Computed properties of TaHf3Si3Ge (Pm)

This crystal was derived from TaTi3Si3Ge (Pm; itself made from TiSi by substitution) by replacing Ti by Hf.

How was it computed?
VASP relaxed the cell in PBEsol, with PBE PAW potentials (Si, Ge_d, Hf_pv, Ta_pv), a 500 eV cutoff, Gaussian smearing of 0.1 eV. A copy was also relaxed with the machine-learned potential PET-MAD-S 1.6.

Computing times, on virtual CPUs of a shared Intel Xeon server
Method | k-points | One run
PBEsol (VASP) | 8×10×5 | 2.3 min on 4 CPUs
rSCAN (VASP) | 8×10×5 | 5.7 min on 4 CPUs
PET-MAD-S 1.6 | n/a | under 1 s on 1 CPU
One run is the wall time to compute the 8-atom cell from scratch, at fixed geometry with those k-points, plus any analysis of its bands, orbitals and charges, which differs between methods.

An atom moved by 0.8 Å as the cell relaxed, so its bonds may not be those that it was built with. The cell's proportions changed by 30% as it relaxed. The density of states is a broadened average over interpolated bands, and can be 20% or more from the value at the Fermi level itself.

What does the calculation predict?
Property | PBEsol | PET-MAD-S 1.6
Formation energy (eV/atom) | −0.733 | −0.707
Volume per atom (Å³) | 16.49 | 16.67
Bulk modulus (GPa) | n/a | 154
Density of states at E_F (states/eV per atom) | 0.39 | n/a

It has no band gap in PBEsol, and the states at the Fermi level are mainly Hf d and Ta d.

What is known of its stability?
At 0 K, PET-MAD-S 1.6 finds no imaginary vibration in a supercell of 64 atoms.

Where are the atoms?
The crystal is monoclinic (Pm). Its primitive cell in extended XYZ format, in Å:
8
Lattice="5.1613 0 -0.0247 0 -3.7726 0 0.0404 0 -6.7759" pbc="T T T"
Si 1.744 0 -2.004
Si 2.882 0 -5.398
Si 0.315 -1.886 -1.445
Hf 1.746 -1.886 -3.869
Hf 2.963 -1.886 -0.553
Hf 0.406 0 -6.325
Ge 4.405 -1.886 -4.758
Ta 4.25 0 -2.839